Relaxed structures: Pd3Te

The outermost plane of Pd on both faces of a (110) film of Pd3Te was replaced by Ni, Zr or Pt. The film has 32 atoms in its cell. They relaxed, at the in-plane lattice that an earlier step gave it.

A (110) film of Pd3Te, about 14 Å thick, relaxed in PBEsol:
32
Lattice="5.1855 0 0 -2.5927 7.2158 0 0 0 26.0768" pbc="T T F"
Pd 1.044 1.568 6.817
Te 3.666 2.317 6.962
Pd 0.362 4.2 7.037
Te -1.159 6.267 7.313
Pd 1.423 6.911 7.258
Pd 2.709 4.281 8.371
Pd 2.436 1.244 9.109
Pd -0.064 2.633 9.29
Pd 0.273 5.443 9.529
Pd -2.434 6.879 9.664
Pd 2.173 3.478 10.87
Te 3.925 1.389 11.197
Te -1.369 5.394 11.538
Pd 1.375 0.9 11.967
Pd 1.24 6.053 12.162
Pd -0.047 3.337 12.426
Pd 2.546 3.879 13.65
Pd 3.833 1.163 13.915
Pd -1.217 6.316 14.109
Te 1.224 1.822 14.539
Te 1.333 5.826 14.879
Pd -0.419 3.738 15.207
Pd 0.159 0.337 16.413
Pd 2.866 1.773 16.548
Pd 2.529 4.583 16.787
Pd -0.157 5.971 16.968
Pd 0.116 2.935 17.706
Pd 4.015 0.305 18.819
Te 1.434 0.949 18.764
Pd 2.955 3.015 19.04
Te 1.073 4.899 19.115
Pd -1.548 5.648 19.26

A (110) film of Pd3Te, about 14 Å thick, relaxed in r2SCAN:
32
Lattice="5.1855 0 0 -2.5927 7.2158 0 0 0 26.0768" pbc="T T F"
Pd 1.112 1.389 6.621
Te 3.71 2.152 6.761
Pd 0.379 4.05 6.862
Pd 1.406 6.754 7.102
Te -1.185 6.086 7.236
Pd 2.702 4.056 8.24
Pd 2.466 1.122 8.998
Pd -0.026 2.45 9.111
Pd 0.229 5.269 9.443
Pd 2.719 6.714 9.566
Pd 2.103 3.44 10.792
Te 3.928 1.407 11.125
Te -1.357 5.336 11.529
Pd 1.357 0.802 11.859
Pd 1.23 6.102 12.08
Pd -0.03 3.27 12.5
Pd 2.563 3.946 13.577
Pd 3.823 1.114 13.997
Pd -1.236 6.414 14.218
Te 1.236 1.88 14.547
Te 1.335 5.809 14.952
Pd -0.49 3.775 15.285
Pd 0.126 0.501 16.511
Pd 2.821 1.947 16.634
Pd 2.566 4.766 16.966
Pd -0.127 6.094 17.079
Pd 0.109 3.159 17.837
Te 1.408 1.13 18.841
Pd 3.998 0.462 18.975
Pd 2.972 3.165 19.214
Te 1.117 5.064 19.316
Pd -1.481 5.827 19.456

A (110) film of Pd3Te, about 14 Å thick, with Zr for the outermost Pd, relaxed in PBEsol (doubtful: the cells may differ in a second way, such as a distortion that only some of them made, so their differences needn't come from the stated change):
32
Lattice="5.1855 0 0 -2.5927 7.2158 0 0 0 25.4474" pbc="T T F"
Te 3.263 2.509 5.711
Pd 2.887 0.058 6.633
Pd -0.251 4.553 6.986
Te -2.273 6.352 6.996
Zr 0.57 1.96 7.155
Pd 2.328 3.861 7.757
Pd 3.091 1.502 8.853
Pd 1.083 5.961 8.988
Pd 0.541 0.529 9.413
Pd 0.083 3.298 9.386
Pd 2.59 3.89 10.498
Te -0.813 5.792 10.745
Te 4.05 1.785 11.249
Pd 1.772 6.295 11.657
Pd 1.484 1.216 11.976
Pd 0.337 3.849 12.158
Pd 2.93 3.366 13.289
Pd -1.109 6 13.472
Pd 4.365 0.92 13.791
Te 1.457 5.431 14.198
Te 1.78 1.424 14.702
Pd -0.002 3.326 14.95
Pd -2.052 6.687 16.034
Pd 2.675 3.918 16.061
Pd 3.676 1.255 16.459
Pd 0.498 5.714 16.595
Pd -0.264 3.355 17.69
Zr 3.163 5.256 18.293
Te 0.32 0.864 18.451
Pd 2.342 2.662 18.461
Pd 0.294 7.158 18.814
Te 0.67 4.707 19.737

A (110) film of Pd3Te, about 14 Å thick, with Zr for the outermost Pd, relaxed in r2SCAN (doubtful: the cells may differ in a second way, such as a distortion that only some of them made, so their differences needn't come from the stated change):
32
Lattice="5.1855 0 0 -2.5927 7.2158 0 0 0 25.4474" pbc="T T F"
Te 3.232 2.537 5.507
Pd 2.782 0.135 6.548
Te 2.825 6.356 6.832
Pd -0.242 4.593 6.879
Zr 0.508 1.996 7.038
Pd 2.351 3.831 7.648
Pd 3.124 1.507 8.812
Pd 1.084 5.959 8.905
Pd 0.566 0.52 9.299
Pd 0.116 3.294 9.308
Pd 2.617 3.913 10.439
Te -0.778 5.813 10.722
Te 4.092 1.807 11.216
Pd 1.787 6.323 11.621
Pd 1.505 1.199 11.916
Pd 0.359 3.872 12.15
Pd 2.952 3.344 13.298
Pd -1.088 6.017 13.531
Pd 4.38 0.893 13.826
Te 1.499 5.409 14.231
Te 1.815 1.403 14.726
Pd 0.024 3.302 15.009
Pd 2.708 3.921 16.14
Pd -2.027 6.696 16.148
Pd 3.677 1.257 16.543
Pd 0.531 5.709 16.635
Pd -0.241 3.385 17.799
Zr 3.101 5.22 18.409
Te 0.232 0.86 18.615
Pd 2.351 2.622 18.569
Pd 0.189 7.08 18.9
Te 0.639 4.679 19.94

A (110) film of Pd3Te, about 14 Å thick, with Pt for the outermost Pd, relaxed in PBEsol (doubtful: the cells may differ in a second way, such as a distortion that only some of them made, so their differences needn't come from the stated change):
32
Lattice="5.1855 0 0 -2.5927 7.2158 0 0 0 25.4474" pbc="T T F"
Te 3.043 2.944 6.354
Te -1.832 6.934 6.423
Pd -0.329 4.832 6.824
Pd 3.375 0.131 7.203
Pt 0.165 2.145 7.451
Pd 2.218 4.937 7.88
Pd 2.555 2.262 8.756
Pd -1.542 7.168 9.034
Pd -0.207 4.158 9.356
Pd 1.059 6.576 9.881
Te -0.55 1.762 10.329
Pd 2.369 4.196 10.566
Pd 1.936 1.492 11.363
Te -1.043 5.928 11.361
Pd 0.055 3.706 12.126
Pd 1.689 5.921 12.545
Pd 4.282 1.295 12.902
Pd 2.648 3.51 13.321
Te 1.55 1.288 14.087
Pd -0.657 5.724 14.084
Pd -0.224 3.02 14.881
Te 2.043 5.454 15.118
Pd 3.652 0.64 15.567
Pd 2.386 3.058 16.092
Pd 1.051 0.048 16.413
Pd -0.037 4.953 16.691
Pd -0.374 2.278 17.568
Pt 2.758 5.071 17.996
Pd 0.783 7.085 18.245
Pd 2.264 2.384 18.623
Te 0.761 0.281 19.024
Te 0.45 4.271 19.093

A (110) film of Pd3Te, about 14 Å thick, with Pt for the outermost Pd, relaxed in r2SCAN (doubtful: the cells may differ in a second way, such as a distortion that only some of them made, so their differences needn't come from the stated change):
32
Lattice="5.1855 0 0 -2.5927 7.2158 0 0 0 25.4474" pbc="T T F"
Te 3.118 2.88 6.224
Te -1.743 6.854 6.284
Pd -0.208 4.778 6.744
Pd 3.455 0.114 7.03
Pt 0.299 2.096 7.187
Pd 2.335 4.873 7.772
Pd 2.595 2.178 8.66
Pd 0.942 0.005 8.97
Pd -0.173 3.89 9.257
Pd 0.967 6.423 9.67
Te 4.474 1.621 10.454
Pd 2.362 4.095 10.512
Te -1.08 5.863 11.231
Pd 1.845 1.433 11.407
Pd -0.04 3.667 12.088
Pd 1.592 5.931 12.384
Pd 4.185 1.285 13.063
Pd 2.553 3.549 13.359
Pd -0.747 5.783 14.04
Te 1.513 1.353 14.216
Pd -0.23 3.12 14.936
Te 1.881 5.595 14.993
Pd 3.559 0.793 15.777
Pd 2.42 3.325 16.191
Pd -1.65 7.211 16.477
Pd 0.002 5.038 16.787
Pd -0.258 2.343 17.676
Pt 2.892 5.12 18.26
Pd 0.862 7.102 18.418
Pd 2.385 2.438 18.703
Te 0.85 0.362 19.164
Te 0.526 4.336 19.223
